Tetragonal Nb2WMo from first principles

This crystal was derived from Ta2WMo (P4mm) by replacing Ta by Nb.

How was it computed?
We optimised the atoms and lattice with plane-wave r2SCAN in our DFT code, keeping the symmetry. For comparison we relaxed it with the hybrid HSE06 (our DFT code).

Computing times, on virtual CPUs of a shared Intel Xeon server
Method | k-points | One run
r2SCAN (our DFT code) | 12×12×6 | 81 s on 1 CPU
SCAN (VASP) | 12×12×6 | not given
TM (VASP) | 12×12×6 | not given
HSEsol (our DFT code) | 10×10×5 | 80 s on 4 CPUs
HSE06 (our DFT code) | 10×10×5 | 85 s on 4 CPUs
PBEsol+DMFT (w2dynamics) | 16×16×8 | not given
One run is the wall time to compute the 4-atom cell from scratch, at fixed geometry with those k-points, plus any analysis of its bands, orbitals and charges, which differs between methods. DMFT's k-points and times are for primitive cells, which can have fewer atoms, and one run covers its bands and all the iterations of its loop.

The plasma energy is the unscreened one, from the bands' slopes on the Fermi surface, which was sampled on a fine grid of its own, and not on the k-mesh. It is not the plasmon's energy, which is shifted by transitions between bands. Among metals that have been measured, Drude fits to optical data mostly come within 10% of such values for simple and noble metals. They are up to about 40% lower for transition metals and their compounds, and lower still for strongly correlated ones. The mean over directions is a root mean square. Spin-orbit coupling can matter with W: in tests on metals with 5d elements, it lowered the plasma energy by 5% typically and 17% at most. The resistivity is only the part that phonons cause in a perfect, ordered crystal, by the Boltzmann equation with harmonic phonons and no thermal expansion. In tests, half of 74 compounds measured 1.1 to 2 times r2SCAN's value, or 1.2 to 2.1 times PBEsol's, in part from their defects. A quarter measured more, carbides often several times as much, and a few about a third less than was computed. Spin-orbit coupling is left out, and can matter with W: in tests with Ta, W, Re, Ir and Pt, leaving it out put the resistivity 4 to 36% low. The mean over directions is the inverse of the mean conductivity, and is near a polycrystal's value. HSE06 tends to make a metal's bands too wide and its moments too large, so a GGA is often nearer to measurement.

Where are the atoms?
The crystal is tetragonal (P4mm). Its primitive cell in JSON:
{"lattice_angstrom": [[3.2131, 0.0, 0.0], [0.0, 3.2131, 0.0], [0.0, 0.0, 6.4868]], "species": ["Mo", "Nb", "Nb", "W"], "fractional": [[0.5, 0.5, 0.7511], [0.0, 0.0, 0.0008], [0.5, 0.5, 0.2618], [0.0, 0.0, 0.5136]]}

What does the calculation predict?
Property | r2SCAN | HSE06
Formation energy (eV/atom) | −0.071 | −0.077
Volume per atom (Å³) | 16.74 | 16.56
Resistivity from phonons at 300 K (mean over directions), in μΩ cm | 4.97 | n/a
Drude plasma energy (mean over directions), in eV | 7.77 | n/a

It has no band gap in r2SCAN. It has none in HSEsol or HSE06 either. Dynamical mean-field theory (PBEsol+DMFT in w2dynamics; U = 3.2 eV and J = 0.53 eV on Mo d; U = 3 eV and J = 0.48 eV on Nb d) describes the paramagnet at 600 K. Such results depend on U and J. The paramagnet is a Fermi liquid. It has a mass enhancement of 1.1 and no large unscreened d moment.

What is known of its stability?
At 0 K, r2SCAN finds no imaginary vibration in a supercell of 128 atoms.